Relaxed structures: MnGeSe4

Sheets with different numbers of (100) layers were taken from layered MnGeSe4, stacked as in the bulk. Indices refer to the conventional cell of the ordered crystal (P2/m). Each sheet stands free in vacuum, and its atoms and in-plane lattice relaxed.

MnGeSe4 (P2/m), spin-polarized, relaxed in rVV10 (VASP):
{"group": "P2/m", "cell": {"a": 6.225, "b": 3.608, "c": 6.44, "beta": 109.45}, "sites": [["Ge", "1f", 0, 0.5, 0.5], ["Mn", "1a", 0, 0, 0], ["Se", "2m", 0.2511, 0, 0.7689], ["Se", "2n", 0.2427, 0.5, 0.2348]]}

A sheet of MnGeSe4 (P2/m), 1 layer, spin-polarized, relaxed in r2SCAN+rVV10 (our DFT code):
6
Lattice="6.2376 0 0 0 3.5098 0 0 0 15.9405" pbc="T T F"
Se 4.241 0 6.509
Se 1.009 1.755 6.542
Mn 0 0 7.97
Ge 3.119 1.755 7.97
Se 1.996 0 9.431
Se 5.228 1.755 9.398

A sheet of MnGeSe4 (P2/m), 1 layer, spin-polarized, relaxed in rVV10 (VASP):
6
Lattice="6.4017 0 0 0 3.5299 0 0 0 15.9405" pbc="T T F"
Se 4.421 0 6.467
Se 1.026 1.765 6.519
Mn 0 0 7.97
Ge 3.201 1.765 7.97
Se 5.375 1.765 9.421
Se 1.98 0 9.474

A sheet of MnGeSe4 (P2/m), 2 layers, spin-polarized, relaxed in r2SCAN+rVV10 (our DFT code):
12
Lattice="6.2432 0 0 0 3.5119 0 0 0 21.8022" pbc="T T F"
Se 4.167 0 6.367
Se 0.928 1.756 6.401
Mn 6.163 0 7.831
Ge 3.042 1.756 7.824
Se 1.921 0 9.286
Se 5.152 1.756 9.258
Se 0.083 0 12.516
Se 3.095 1.756 12.544
Mn 2.084 0 13.972
Ge 5.205 1.756 13.978
Se 4.08 0 15.435
Se 1.076 1.756 15.402

A sheet of MnGeSe4 (P2/m), 2 layers, spin-polarized, relaxed in rVV10 (VASP):
12
Lattice="6.4163 0 0 0 3.5345 0 0 0 21.8022" pbc="T T F"
Se 4.347 0 6.341
Se 0.93 1.767 6.4
Ge 3.121 1.767 7.838
Mn 6.325 0 7.855
Se 1.901 0 9.344
Se 5.294 1.767 9.3
Se 0.158 0 12.458
Se 3.182 1.767 12.502
Mn 2.151 0 13.948
Ge 5.354 1.767 13.965
Se 1.129 1.767 15.402
Se 4.128 0 15.461
